Relaxed structures: HfZr3CN3

Shear strain was applied to HfZr3CN3 between [1-100] and [0001]. The strain is the decrease of the right angle between them, in hundredths of a radian. Only the atoms relaxed in the strained cells.

HfZr3CN3 (P3m1), +0.75% shear strain between [1-100] and [0001], relaxed in r2SCAN (VASP):
{"group": "Cm", "cell": {"a": 5.537, "b": 3.196, "c": 11.02, "beta": 90.43}, "sites": [["C", "2a", 0, 0, 0.0006], ["Hf", "2a", 0.1667, 0.5, 0.376], ["N", "2a", 0.0003, 0, 0.2574], ["N", "2a", 0.4998, 0.5, 0.4972], ["N", "2a", 0.4998, 0.5, 0.7449], ["Zr", "2a", 0.166, 0.5, 0.8772], ["Zr", "2a", 0.3333, 0, 0.6234], ["Zr", "2a", 0.3341, 0, 0.1234]]}

HfZr3CN3 (P3m1), +0.75% shear strain between [1-100] and [0001], relaxed in PBEsol (VASP):
{"group": "Cm", "cell": {"a": 5.501, "b": 3.176, "c": 10.927, "beta": 90.43}, "sites": [["C", "2a", 0, 0, 0.0005], ["Hf", "2a", 0.1667, 0.5, 0.3756], ["N", "2a", 0.0003, 0, 0.2568], ["N", "2a", 0.4998, 0.5, 0.7451], ["N", "2a", 0.4999, 0.5, 0.4976], ["Zr", "2a", 0.1661, 0.5, 0.8765], ["Zr", "2a", 0.3332, 0, 0.6238], ["Zr", "2a", 0.334, 0, 0.1241]]}

HfZr3CN3 (P3m1), +1.5% shear strain between [1-100] and [0001], relaxed in r2SCAN (VASP):
{"group": "Cm", "cell": {"a": 5.537, "b": 3.196, "c": 11.021, "beta": 90.86}, "sites": [["C", "2a", 0.0001, 0, 0.0006], ["Hf", "2a", 0.1666, 0.5, 0.376], ["N", "2a", 0.0005, 0, 0.2574], ["N", "2a", 0.4997, 0.5, 0.4972], ["N", "2a", 0.4997, 0.5, 0.7449], ["Zr", "2a", 0.1654, 0.5, 0.8772], ["Zr", "2a", 0.3332, 0, 0.6234], ["Zr", "2a", 0.3349, 0, 0.1234]]}

HfZr3CN3 (P3m1), +1.5% shear strain between [1-100] and [0001], relaxed in PBEsol (VASP):
{"group": "Cm", "cell": {"a": 5.501, "b": 3.176, "c": 10.928, "beta": 90.86}, "sites": [["C", "2a", 0.0001, 0, 0.0005], ["Hf", "2a", 0.1668, 0.5, 0.3756], ["N", "2a", 0.0005, 0, 0.2568], ["N", "2a", 0.4996, 0.5, 0.7451], ["N", "2a", 0.4998, 0.5, 0.4976], ["Zr", "2a", 0.1654, 0.5, 0.8765], ["Zr", "2a", 0.3331, 0, 0.6238], ["Zr", "2a", 0.3347, 0, 0.1241]]}

HfZr3CN3 (P3m1), +2.25% shear strain between [1-100] and [0001], relaxed in r2SCAN (VASP):
{"group": "Cm", "cell": {"a": 5.537, "b": 3.196, "c": 11.021, "beta": 91.29}, "sites": [["C", "2a", 0.0001, 0, 0.0006], ["Hf", "2a", 0.1665, 0.5, 0.376], ["N", "2a", 0.0007, 0, 0.2574], ["N", "2a", 0.4995, 0.5, 0.4972], ["N", "2a", 0.4996, 0.5, 0.7449], ["Zr", "2a", 0.1647, 0.5, 0.8772], ["Zr", "2a", 0.3332, 0, 0.6233], ["Zr", "2a", 0.3356, 0, 0.1234]]}

HfZr3CN3 (P3m1), +2.25% shear strain between [1-100] and [0001], relaxed in PBEsol (VASP):
{"group": "Cm", "cell": {"a": 5.501, "b": 3.176, "c": 10.928, "beta": 91.29}, "sites": [["C", "2a", 0.0001, 0, 0.0005], ["Hf", "2a", 0.1667, 0.5, 0.3756], ["N", "2a", 0.0007, 0, 0.2568], ["N", "2a", 0.4995, 0.5, 0.7451], ["N", "2a", 0.4997, 0.5, 0.4976], ["Zr", "2a", 0.1648, 0.5, 0.8765], ["Zr", "2a", 0.3331, 0, 0.6238], ["Zr", "2a", 0.3354, 0, 0.1241]]}
